Relaxed structures: Ga4AlSb5

In Ga4AlSb5, one Sb atom in 15 (site 1 of 5) was replaced by As, Sn or Te. All runs used one cell of 30 atoms, in which the atoms and the lattice relaxed.

Ga4AlSb5 (Cm), relaxed in LDA (GPAW):
{"group": "Cm", "cell": {"a": 7.415, "b": 4.284, "c": 17.631, "beta": 98.03}, "sites": [["Al", "2a", 0.4, 0, 0.2001], ["Ga", "2a", 0.0999, 0.5, 0.7997], ["Ga", "2a", 0.2, 0, 0.6003], ["Ga", "2a", 0.3004, 0.5, 0.4009], ["Ga", "2a", 0.4996, 0.5, 0.999], ["Sb", "2a", 0.0499, 0.5, 0.65], ["Sb", "2a", 0.1504, 0, 0.4506], ["Sb", "2a", 0.2503, 0.5, 0.2509], ["Sb", "2a", 0.3496, 0, 0.0491], ["Sb", "2a", 0.4498, 0.5, 0.8494]]}

As substituting for Sb (site 1 of 5) in Ga4AlSb5 (Cm), 1 in 15, relaxed in LDA (GPAW):
30
Lattice="-6.3964 -3.6971 -0.0008 -6.3928 3.6909 -0.0016 2.1276 -1.2284 -17.3721" pbc="T T T"
Sb -6.4 -1.251 -14.797
Sb -2.121 -1.22 -14.796
Sb -4.279 2.47 -14.797
Ga -4.259 -2.459 -13.923
Ga -6.397 1.221 -13.923
Ga -2.141 1.236 -13.913
Sb -4.259 -2.46 -11.311
Sb -6.395 1.221 -11.311
Sb -2.139 1.235 -11.298
Ga -8.527 0.001 -10.422
Ga -4.268 -0.004 -10.421
Ga 0.003 -0.002 -10.443
Sb -8.53 0.01 -7.812
Sb -4.277 -0.006 -7.811
Sb 0.006 -0.003 -7.826
Ga -6.413 -1.244 -6.938
Ga -2.132 -1.212 -6.937
Ga -4.252 2.455 -6.938
Sb -6.42 -1.249 -4.321
Sb -2.131 -1.203 -4.32
Sb -4.239 2.448 -4.321
Al -4.263 -2.464 -3.476
Al -6.394 1.227 -3.477
Al -2.131 1.23 -3.321
Sb -4.263 -2.464 -0.854
Sb -6.394 1.227 -0.855
As -2.13 1.23 -0.852
Ga -8.527 -0.114 -0.038
Ga -4.168 0.053 -0.037
Ga -0.093 0.053 -0.038

Sn substituting for Sb (site 1 of 5) in Ga4AlSb5 (Cm), 1 in 15, relaxed in LDA (GPAW):
30
Lattice="-6.4266 -3.7129 0.015 -6.4244 3.7091 0.03 2.2026 -1.2717 -17.4384" pbc="T T T"
Sb -2.112 -1.269 -14.808
Sb -6.383 -1.249 -14.793
Sb -4.235 2.445 -14.798
Ga -4.247 -2.507 -13.933
Ga -6.378 1.219 -13.918
Ga -2.085 1.204 -13.943
Sb -4.254 -2.496 -11.314
Sb -6.392 1.219 -11.299
Sb -2.106 1.216 -11.323
Ga -4.243 -0.021 -10.452
Ga 0.037 -0.022 -10.456
Ga -8.53 -0.027 -10.437
Sb -8.543 -0.025 -7.822
Sb -4.252 -0.011 -7.837
Sb 0.019 -0.011 -7.843
Ga -2.114 -1.265 -6.98
Ga -6.388 -1.249 -6.965
Ga -4.258 2.459 -6.959
Sb -2.126 -1.25 -4.368
Sb -6.407 -1.247 -4.353
Sb -4.266 2.463 -4.343
Al -4.263 -2.486 -3.457
Al -2.113 1.22 -3.475
Al -6.405 1.222 -3.442
Sn -2.146 1.239 -0.855
Sb -4.284 -2.473 -0.81
Sb -6.427 1.234 -0.795
Ga -8.562 -0.048 0.022
Ga -4.241 0.017 0.007
Ga -0.026 0.015 -0.017

Te substituting for Sb (site 1 of 5) in Ga4AlSb5 (Cm), 1 in 15, relaxed in LDA (GPAW):
30
Lattice="-6.4877 -3.7337 0.0014 -6.4982 3.7517 0.0028 2.1714 -1.2536 -17.3533" pbc="T T T"
Ga -2.254 -1.297 -17.292
Ga -6.491 -1.134 -17.291
Ga -4.248 2.453 -17.305
Sb -6.487 -1.257 -14.694
Sb -2.145 -1.239 -14.696
Sb -4.332 2.501 -14.703
Ga -4.311 -2.489 -13.883
Ga -6.487 1.244 -13.881
Ga -2.173 1.255 -13.866
Sb -4.318 -2.491 -11.265
Sb -6.49 1.252 -11.263
Sb -2.167 1.251 -11.246
Ga -8.655 0.016 -10.428
Ga -4.332 0.002 -10.429
Ga 0.005 -0.003 -10.442
Sb -8.651 0.014 -7.807
Sb -4.327 0 -7.809
Sb 0.008 -0.004 -7.818
Ga -6.496 -1.246 -6.995
Ga -2.159 -1.237 -6.996
Ga -4.322 2.495 -6.995
Sb -6.491 -1.246 -4.352
Sb -2.156 -1.241 -4.353
Sb -4.324 2.496 -4.351
Al -4.32 -2.49 -3.519
Al -6.491 1.253 -3.518
Al -2.167 1.251 -3.497
Sb -4.32 -2.492 -0.885
Sb -6.49 1.254 -0.884
Te -2.182 1.26 -0.797
